Relaxed structures: MgPb2S2Se

Biaxial strain was applied to MgPb2S2Se in the (001) plane. Positive strain is tensile. Indices refer to the conventional cell of the ordered crystal (Immm). The atoms and the rest of the lattice relaxed, so that the only stress is the imposed one.

MgPb2S2Se (Immm), relaxed in revPBE (GPAW):
{"group": "Immm", "cell": {"a": 4.1, "b": 5.934, "c": 12.595}, "sites": [["Mg", "2a", 0, 0, 0], ["Pb", "4i", 0, 0, 0.3268], ["S", "4j", 0, 0.5, 0.3587], ["Se", "2d", 0, 0.5, 0]]}

MgPb2S2Se (Immm), relaxed in LDA (CP2K):
{"group": "Immm", "cell": {"a": 3.995, "b": 5.73, "c": 12.112}, "sites": [["Mg", "2a", 0, 0, 0], ["Pb", "4i", 0, 0, 0.326], ["S", "4j", 0, 0.5, 0.3554], ["Se", "2d", 0, 0.5, 0]]}

MgPb2S2Se (Immm), -1.2% biaxial strain in the (001) plane, relaxed in PBE (VASP):
{"group": "Immm", "cell": {"a": 4.021, "b": 5.818, "c": 12.606}, "sites": [["Mg", "2a", 0, 0, 0], ["Pb", "4i", 0, 0, 0.326], ["S", "4j", 0, 0.5, 0.3595], ["Se", "2d", 0, 0.5, 0]]}

MgPb2S2Se (Immm), -1.2% biaxial strain in the (001) plane, relaxed in revPBE (GPAW):
{"group": "Immm", "cell": {"a": 4.051, "b": 5.863, "c": 12.701}, "sites": [["Mg", "2a", 0, 0, 0], ["Pb", "4i", 0, 0, 0.3268], ["S", "4j", 0, 0.5, 0.3591], ["Se", "2d", 0, 0.5, 0]]}

MgPb2S2Se (Immm), -1.2% biaxial strain in the (001) plane, relaxed in LDA (CP2K):
{"group": "Immm", "cell": {"a": 3.947, "b": 5.662, "c": 12.214}, "sites": [["Mg", "2a", 0, 0, 0], ["Pb", "4i", 0, 0, 0.3259], ["S", "4j", 0, 0.5, 0.3558], ["Se", "2d", 0, 0.5, 0]]}

MgPb2S2Se (Immm), -2.4% biaxial strain in the (001) plane, relaxed in PBE (VASP):
{"group": "Immm", "cell": {"a": 3.973, "b": 5.747, "c": 12.72}, "sites": [["Mg", "2a", 0, 0, 0], ["Pb", "4i", 0, 0, 0.3261], ["S", "4j", 0, 0.5, 0.36], ["Se", "2d", 0, 0.5, 0]]}

MgPb2S2Se (Immm), -2.4% biaxial strain in the (001) plane, relaxed in revPBE (GPAW):
{"group": "Immm", "cell": {"a": 4.002, "b": 5.792, "c": 12.815}, "sites": [["Mg", "2a", 0, 0, 0], ["Pb", "4i", 0, 0, 0.3269], ["S", "4j", 0, 0.5, 0.3596], ["Se", "2d", 0, 0.5, 0]]}

MgPb2S2Se (Immm), -2.4% biaxial strain in the (001) plane, relaxed in LDA (CP2K):
{"group": "Immm", "cell": {"a": 3.899, "b": 5.593, "c": 12.325}, "sites": [["Mg", "2a", 0, 0, 0], ["Pb", "4i", 0, 0, 0.3259], ["S", "4j", 0, 0.5, 0.3562], ["Se", "2d", 0, 0.5, 0]]}

MgPb2S2Se (Immm), -3.6% biaxial strain in the (001) plane, relaxed in PBE (VASP):
{"group": "Immm", "cell": {"a": 3.924, "b": 5.677, "c": 12.842}, "sites": [["Mg", "2a", 0, 0, 0], ["Pb", "4i", 0, 0, 0.3261], ["S", "4j", 0, 0.5, 0.3605], ["Se", "2d", 0, 0.5, 0]]}

MgPb2S2Se (Immm), -3.6% biaxial strain in the (001) plane, relaxed in revPBE (GPAW):
{"group": "Immm", "cell": {"a": 3.953, "b": 5.721, "c": 12.936}, "sites": [["Mg", "2a", 0, 0, 0], ["Pb", "4i", 0, 0, 0.327], ["S", "4j", 0, 0.5, 0.3601], ["Se", "2d", 0, 0.5, 0]]}

MgPb2S2Se (Immm), -3.6% biaxial strain in the (001) plane, relaxed in LDA (CP2K):
{"group": "Immm", "cell": {"a": 3.851, "b": 5.524, "c": 12.447}, "sites": [["Mg", "2a", 0, 0, 0], ["Pb", "4i", 0, 0, 0.3258], ["S", "4j", 0, 0.5, 0.3568], ["Se", "2d", 0, 0.5, 0]]}

MgPb2S2Se (Immm), -3.6% biaxial strain in the (001) plane, other dimensions held, relaxed in PBE (VASP):
{"group": "Immm", "cell": {"a": 3.924, "b": 5.677, "c": 12.498}, "sites": [["Mg", "2a", 0, 0, 0], ["Pb", "4i", 0, 0, 0.3247], ["S", "4j", 0, 0.5, 0.3604], ["Se", "2d", 0, 0.5, 0]]}

MgPb2S2Se (Immm), -3.6% biaxial strain in the (001) plane, other dimensions held, relaxed in revPBE (GPAW):
{"group": "Immm", "cell": {"a": 3.953, "b": 5.721, "c": 12.595}, "sites": [["Mg", "2a", 0, 0, 0], ["Pb", "4i", 0, 0, 0.3255], ["S", "4j", 0, 0.5, 0.3599], ["Se", "2d", 0, 0.5, 0]]}

MgPb2S2Se (Immm), -3.6% biaxial strain in the (001) plane, other dimensions held, relaxed in LDA (CP2K):
{"group": "Immm", "cell": {"a": 3.851, "b": 5.524, "c": 12.109}, "sites": [["Mg", "2a", 0, 0, 0], ["Pb", "4i", 0, 0, 0.3249], ["S", "4j", 0, 0.5, 0.3568], ["Se", "2d", 0, 0.5, 0]]}
